Relaxed structures: Ga8PAs6Sb

One point defect at a time was put into Ga8PAs6Sb: Ga vacancy (site 3 of 8); P-on-Ga antisite (site 7 of 8); As vacancy (site 1 of 6). The perfect cell has 32 atoms. Its lattice was held, and the atoms relaxed.

Ga8PAs6Sb (Pm), relaxed in r2SCAN:
{"group": "Pm", "cell": {"a": 6.981, "b": 4.031, "c": 13.364, "beta": 100.03}, "sites": [["As", "1a", 0.1835, 0, 0.5579], ["As", "1a", 0.4389, 0, 0.3117], ["As", "1a", 0.9355, 0, 0.8136], ["As", "1b", 0.1869, 0.5, 0.0652], ["As", "1b", 0.6895, 0.5, 0.5599], ["As", "1b", 0.9356, 0.5, 0.3102], ["Ga", "1a", 0.2331, 0, 0.7441], ["Ga", "1a", 0.5007, 0, 0.4993], ["Ga", "1a", 0.7509, 0, 0.2473], ["Ga", "1a", 0.9955, 0, 0.0029], ["Ga", "1b", 0.2494, 0.5, 0.2514], ["Ga", "1b", 0.511, 0.5, 0.013], ["Ga", "1b", 0.761, 0.5, 0.7459], ["Ga", "1b", 0.9981, 0.5, 0.4957], ["P", "1a", 0.6917, 0, 0.0671], ["Sb", "1b", 0.4388, 0.5, 0.8149]]}

Ga8PAs6Sb (Pm), relaxed in PBEsol:
{"group": "Pm", "cell": {"a": 6.967, "b": 4.023, "c": 13.339, "beta": 100.03}, "sites": [["As", "1a", 0.1836, 0, 0.5579], ["As", "1a", 0.439, 0, 0.3116], ["As", "1a", 0.9352, 0, 0.8138], ["As", "1b", 0.187, 0.5, 0.0651], ["As", "1b", 0.6894, 0.5, 0.5599], ["As", "1b", 0.9355, 0.5, 0.31], ["Ga", "1a", 0.2329, 0, 0.7441], ["Ga", "1a", 0.5007, 0, 0.4993], ["Ga", "1a", 0.7509, 0, 0.2471], ["Ga", "1a", 0.9953, 0, 0.0031], ["Ga", "1b", 0.2494, 0.5, 0.2514], ["Ga", "1b", 0.5114, 0.5, 0.0131], ["Ga", "1b", 0.7609, 0.5, 0.7459], ["Ga", "1b", 0.9981, 0.5, 0.4956], ["P", "1a", 0.6917, 0, 0.0669], ["Sb", "1b", 0.4389, 0.5, 0.815]]}

A neutral Ga vacancy (site 3 of 8) in Ga8PAs6Sb (Pm), 32-atom cell, relaxed in r2SCAN:
31
Lattice="-6.9807 4.0307 0 -6.9807 -4.0307 0 4.6538 0 13.1602" pbc="T T T"
Ga -0.03 0 0.049
Ga -7.017 0 0.063
Ga -3.441 -2.015 0.189
Ga -3.441 2.015 0.189
As -5.82 -2.022 0.883
P -9.292 0 0.897
P -2.301 0 0.892
As -5.82 2.022 0.883
Ga -9.341 0 3.295
Ga -2.305 0 3.282
Ga -5.785 -2.064 3.368
Ga -5.785 2.064 3.368
As -8.138 -2.008 4.086
As -4.639 0 4.11
As -8.138 2.008 4.086
As -11.602 0 4.267
Ga -1.202 -1.993 6.536
Ga -1.202 1.993 6.536
Ga -4.601 0 6.589
As -3.533 -2.115 7.306
As -6.996 0 7.309
As 0.048 0 7.292
As -3.533 2.115 7.306
Ga -3.395 -2.02 9.722
Ga -7.101 0 9.742
Ga -0.154 0 9.687
Ga -3.395 2.02 9.722
Sb -5.802 -2.03 10.722
As -9.326 0 10.702
As -2.362 0 10.715
Sb -5.802 2.03 10.722

A neutral Ga vacancy (site 3 of 8) in Ga8PAs6Sb (Pm), 32-atom cell, relaxed in PBEsol:
31
Lattice="-6.9673 4.0235 0.0004 -6.9673 -4.0235 0.0004 4.644 0 13.135" pbc="T T T"
Ga -7.003 0 0.065
Ga -0.033 0 0.051
Ga -3.433 -2.013 0.194
Ga -3.433 2.013 0.194
As -5.81 -2.02 0.892
P -9.274 0 0.906
P -2.298 0 0.893
As -5.81 2.02 0.892
Ga -9.34 0 3.301
Ga -2.3 0 3.282
Ga -5.763 -2.081 3.377
Ga -5.763 2.081 3.377
As -8.122 -2.002 4.09
As -4.634 0 4.113
As -8.122 2.002 4.09
As -11.574 0 4.375
Ga -1.213 -1.966 6.546
Ga -1.213 1.966 6.546
Ga -4.564 0 6.597
As -3.574 -2.191 7.247
As 0.145 0 7.233
As -3.574 2.191 7.247
As -6.981 0 7.278
Ga -0.157 0 9.626
Ga -3.386 -2.018 9.665
Ga -7.092 0 9.707
Ga -3.386 2.018 9.665
Sb -5.79 -2.032 10.702
As -9.322 0 10.681
As -2.366 0 10.676
Sb -5.79 2.032 10.702

A neutral P-on-Ga antisite (site 7 of 8) in Ga8PAs6Sb (Pm), 32-atom cell, relaxed in r2SCAN:
32
Lattice="-6.9807 4.0307 0 -6.9807 -4.0307 0 4.6538 0 13.1602" pbc="T T T"
Ga -7.024 -0.001 0.038
Ga -0.043 0.001 0.038
Ga -3.442 -2.015 0.196
Ga -3.443 2.015 0.179
As -5.831 2.015 0.841
As -5.844 -2.015 0.874
P -9.284 -0.012 0.901
P -2.303 0.012 0.901
Ga -5.816 -2.015 3.329
Ga -9.302 0.009 3.275
Ga -2.321 -0.009 3.275
Ga -5.825 2.015 3.283
As -11.627 -0.006 4.089
As -4.646 0.006 4.089
As -8.145 2.015 4.07
As -8.152 -2.015 4.177
Ga -11.619 0.014 6.539
Ga -4.638 -0.014 6.539
Ga -8.164 2.015 6.497
P -1.165 2.015 6.584
As -6.97 0.047 7.321
As 0.011 -0.047 7.321
As -3.512 2.015 7.338
As -3.471 -2.015 7.36
Ga -3.405 -2.015 9.81
Ga -7.085 0 9.785
Ga -0.105 0 9.785
Ga -3.397 2.015 9.806
Sb -5.814 -2.015 10.721
As -9.325 0.002 10.699
As -2.344 -0.002 10.699
Sb -5.81 2.015 10.725

A neutral P-on-Ga antisite (site 7 of 8) in Ga8PAs6Sb (Pm), 32-atom cell, relaxed in PBEsol:
32
Lattice="-6.9673 4.0235 0.0004 -6.9673 -4.0235 0.0004 4.644 0 13.135" pbc="T T T"
Ga -7.013 -0.002 0.04
Ga -0.046 0.002 0.04
Ga -3.434 -2.012 0.197
Ga -3.434 2.012 0.183
As -5.819 2.012 0.837
As -5.833 -2.012 0.873
P -9.265 -0.012 0.899
P -2.298 0.012 0.898
Ga -5.806 -2.012 3.326
Ga -9.281 0.007 3.269
Ga -2.314 -0.007 3.268
Ga -5.813 2.012 3.275
As -11.604 -0.007 4.078
As -4.636 0.007 4.078
As -8.128 2.012 4.059
As -8.136 -2.012 4.177
Ga -11.596 0.016 6.525
Ga -4.629 -0.016 6.525
Ga -8.15 2.012 6.483
P -1.164 2.012 6.576
As -3.464 -2.012 7.348
As -6.961 0.036 7.304
As 0.006 -0.036 7.304
As -3.5 2.012 7.321
Ga -3.4 -2.012 9.793
Ga -7.075 -0.004 9.767
Ga -0.108 0.004 9.767
Ga -3.389 2.012 9.786
Sb -5.802 -2.012 10.706
As -9.31 0.002 10.684
As -2.343 -0.002 10.684
Sb -5.8 2.012 10.701

A neutral As vacancy (site 1 of 6) in Ga8PAs6Sb (Pm), 32-atom cell, relaxed in r2SCAN:
31
Lattice="-6.9807 4.0307 0 -6.9807 -4.0307 0 4.6538 0 13.1602" pbc="T T T"
Ga -0.049 0 0.044
Ga -3.468 -1.977 0.133
Ga -3.468 1.977 0.133
P -9.282 0 0.811
As -5.842 -2.011 0.87
P -2.306 0 0.917
As -5.842 2.011 0.87
Ga -5.828 -1.992 3.332
Ga -9.198 0 3.274
Ga -2.262 0 3.304
Ga -5.828 1.992 3.332
As -11.58 0 4.042
As -4.613 0 4.12
As -8.106 -2.048 4.241
As -8.106 2.048 4.241
Ga -11.196 0 6.424
Ga -4.689 0 6.577
Ga -1.064 -1.885 6.788
Ga -1.064 1.885 6.788
As -3.47 -1.979 7.432
As -6.996 0 7.429
As -3.47 1.979 7.432
Ga -0.402 0 8.974
Ga -3.524 -2.035 9.898
Ga -7.039 0 9.88
Ga -3.524 2.035 9.898
Sb -5.981 -2.237 10.629
As -2.362 0 10.605
Sb -5.981 2.237 10.629
As -9.327 0 10.72
Ga -2.347 0 13.132

A neutral As vacancy (site 1 of 6) in Ga8PAs6Sb (Pm), 32-atom cell, relaxed in PBEsol:
31
Lattice="-6.9673 4.0235 0.0004 -6.9673 -4.0235 0.0004 4.644 0 13.135" pbc="T T T"
Ga -0.049 0 0.043
Ga -3.45 -1.976 0.135
Ga -3.45 1.976 0.135
P -9.251 0 0.803
As -5.823 -2.011 0.871
P -2.298 0 0.918
As -5.823 2.011 0.871
Ga -5.82 -1.99 3.332
Ga -9.182 0 3.262
Ga -2.26 0 3.302
Ga -5.82 1.99 3.332
As -11.558 0 4.037
As -4.605 0 4.116
As -8.097 -2.041 4.24
As -8.097 2.041 4.24
Ga -11.23 0 6.438
Ga -4.685 0 6.574
Ga -1.06 -1.884 6.775
Ga -1.06 1.884 6.775
As -3.465 -1.973 7.428
As -6.99 0 7.428
As -3.465 1.973 7.428
Ga -0.388 0 8.822
Ga -3.518 -2.013 9.889
Ga -7.003 0 9.88
Ga -3.518 2.013 9.889
Sb -5.997 -2.271 10.61
As -2.309 0 10.583
Sb -5.997 2.271 10.61
As -9.323 0 10.701
Ga -2.328 0 13.11
